Relaxed structures: TiRh2Ni

In TiRh2Ni, every Ti atom was replaced by V, Zr or Hf. Each began in the structure of TiRh2Ni, and the atoms and the lattice relaxed within its symmetry.

TiRh2Ni (P4/mmm), relaxed in AM05 (VASP):
{"group": "P4/mmm", "cell": {"a": 3.79, "c": 3.583}, "sites": [["Ni", "1c", 0.5, 0.5, 0], ["Rh", "2e", 0, 0.5, 0.5], ["Ti", "1a", 0, 0, 0]]}

TiRh2Ni (P4/mmm), relaxed in GAM (VASP):
{"group": "P4/mmm", "cell": {"a": 3.878, "c": 3.621}, "sites": [["Ni", "1c", 0.5, 0.5, 0], ["Rh", "2e", 0, 0.5, 0.5], ["Ti", "1a", 0, 0, 0]]}

VRh2Ni (P4/mmm), relaxed in PBEsol (our DFT code):
{"group": "P4/mmm", "cell": {"a": 3.753, "c": 3.542}, "sites": [["Ni", "1c", 0.5, 0.5, 0], ["Rh", "2e", 0, 0.5, 0.5], ["V", "1a", 0, 0, 0]]}

VRh2Ni (P4/mmm), relaxed in AM05 (VASP):
{"group": "P4/mmm", "cell": {"a": 3.745, "c": 3.538}, "sites": [["Ni", "1c", 0.5, 0.5, 0], ["Rh", "2e", 0, 0.5, 0.5], ["V", "1a", 0, 0, 0]]}

VRh2Ni (P4/mmm), relaxed in GAM (VASP):
{"group": "P4/mmm", "cell": {"a": 3.825, "c": 3.578}, "sites": [["Ni", "1c", 0.5, 0.5, 0], ["Rh", "2e", 0, 0.5, 0.5], ["V", "1a", 0, 0, 0]]}

VRh2Ni (P4/mmm), relaxed in r2SCAN+rVV10 (our DFT code):
{"group": "P4/mmm", "cell": {"a": 3.767, "c": 3.532}, "sites": [["Ni", "1c", 0.5, 0.5, 0], ["Rh", "2e", 0, 0.5, 0.5], ["V", "1a", 0, 0, 0]]}

VRh2Ni (P4/mmm), relaxed in HSE06 (our DFT code):
{"group": "P4/mmm", "cell": {"a": 3.773, "c": 3.504}, "sites": [["Ni", "1c", 0.5, 0.5, 0], ["Rh", "2e", 0, 0.5, 0.5], ["V", "1a", 0, 0, 0]]}

ZrRh2Ni (P4/mmm), relaxed in PBEsol (our DFT code):
{"group": "P4/mmm", "cell": {"a": 3.895, "c": 3.741}, "sites": [["Ni", "1c", 0.5, 0.5, 0], ["Rh", "2e", 0, 0.5, 0.5], ["Zr", "1a", 0, 0, 0]]}

ZrRh2Ni (P4/mmm), relaxed in AM05 (VASP):
{"group": "P4/mmm", "cell": {"a": 3.887, "c": 3.739}, "sites": [["Ni", "1c", 0.5, 0.5, 0], ["Rh", "2e", 0, 0.5, 0.5], ["Zr", "1a", 0, 0, 0]]}

ZrRh2Ni (P4/mmm), relaxed in GAM (VASP):
{"group": "P4/mmm", "cell": {"a": 3.971, "c": 3.81}, "sites": [["Ni", "1c", 0.5, 0.5, 0], ["Rh", "2e", 0, 0.5, 0.5], ["Zr", "1a", 0, 0, 0]]}

ZrRh2Ni (P4/mmm), relaxed in r2SCAN+rVV10 (our DFT code):
{"group": "P4/mmm", "cell": {"a": 3.914, "c": 3.735}, "sites": [["Ni", "1c", 0.5, 0.5, 0], ["Rh", "2e", 0, 0.5, 0.5], ["Zr", "1a", 0, 0, 0]]}

ZrRh2Ni (P4/mmm), relaxed in HSE06 (our DFT code):
{"group": "P4/mmm", "cell": {"a": 3.907, "c": 3.748}, "sites": [["Ni", "1c", 0.5, 0.5, 0], ["Rh", "2e", 0, 0.5, 0.5], ["Zr", "1a", 0, 0, 0]]}

HfRh2Ni (P4/mmm), relaxed in PBEsol (our DFT code):
{"group": "P4/mmm", "cell": {"a": 3.885, "c": 3.728}, "sites": [["Hf", "1a", 0, 0, 0], ["Ni", "1c", 0.5, 0.5, 0], ["Rh", "2e", 0, 0.5, 0.5]]}

HfRh2Ni (P4/mmm), relaxed in AM05 (VASP):
{"group": "P4/mmm", "cell": {"a": 3.874, "c": 3.713}, "sites": [["Hf", "1a", 0, 0, 0], ["Ni", "1c", 0.5, 0.5, 0], ["Rh", "2e", 0, 0.5, 0.5]]}

HfRh2Ni (P4/mmm), relaxed in GAM (VASP):
{"group": "P4/mmm", "cell": {"a": 3.958, "c": 3.776}, "sites": [["Hf", "1a", 0, 0, 0], ["Ni", "1c", 0.5, 0.5, 0], ["Rh", "2e", 0, 0.5, 0.5]]}

HfRh2Ni (P4/mmm), relaxed in r2SCAN+rVV10 (our DFT code):
{"group": "P4/mmm", "cell": {"a": 3.9, "c": 3.715}, "sites": [["Hf", "1a", 0, 0, 0], ["Ni", "1c", 0.5, 0.5, 0], ["Rh", "2e", 0, 0.5, 0.5]]}

HfRh2Ni (P4/mmm), relaxed in HSE06 (our DFT code):
{"group": "P4/mmm", "cell": {"a": 3.899, "c": 3.738}, "sites": [["Hf", "1a", 0, 0, 0], ["Ni", "1c", 0.5, 0.5, 0], ["Rh", "2e", 0, 0.5, 0.5]]}

VRh2Ni (P4/mmm), held on the lattice of TiRh2Ni, spin-polarized, relaxed in r2SCAN (our DFT code) (doubtful):
{"group": "P4/mmm", "cell": {"a": 3.828, "c": 3.585}, "sites": [["Ni", "1c", 0.5, 0.5, 0], ["Rh", "2e", 0, 0.5, 0.5], ["V", "1a", 0, 0, 0]]}

VRh2Ni (P4/mmm), held on the lattice of TiRh2Ni, spin-polarized, relaxed in PBEsol (our DFT code):
{"group": "P4/mmm", "cell": {"a": 3.799, "c": 3.586}, "sites": [["Ni", "1c", 0.5, 0.5, 0], ["Rh", "2e", 0, 0.5, 0.5], ["V", "1a", 0, 0, 0]]}

VRh2Ni (P4/mmm), held on the lattice of TiRh2Ni, spin-polarized, relaxed in AM05 (VASP):
{"group": "P4/mmm", "cell": {"a": 3.79, "c": 3.583}, "sites": [["Ni", "1c", 0.5, 0.5, 0], ["Rh", "2e", 0, 0.5, 0.5], ["V", "1a", 0, 0, 0]]}

VRh2Ni (P4/mmm), held on the lattice of TiRh2Ni, spin-polarized, relaxed in GAM (VASP):
{"group": "P4/mmm", "cell": {"a": 3.878, "c": 3.621}, "sites": [["Ni", "1c", 0.5, 0.5, 0], ["Rh", "2e", 0, 0.5, 0.5], ["V", "1a", 0, 0, 0]]}

VRh2Ni (P4/mmm), held on the lattice of TiRh2Ni, spin-polarized, relaxed in r2SCAN+rVV10 (our DFT code) (doubtful):
{"group": "P4/mmm", "cell": {"a": 3.816, "c": 3.574}, "sites": [["Ni", "1c", 0.5, 0.5, 0], ["Rh", "2e", 0, 0.5, 0.5], ["V", "1a", 0, 0, 0]]}
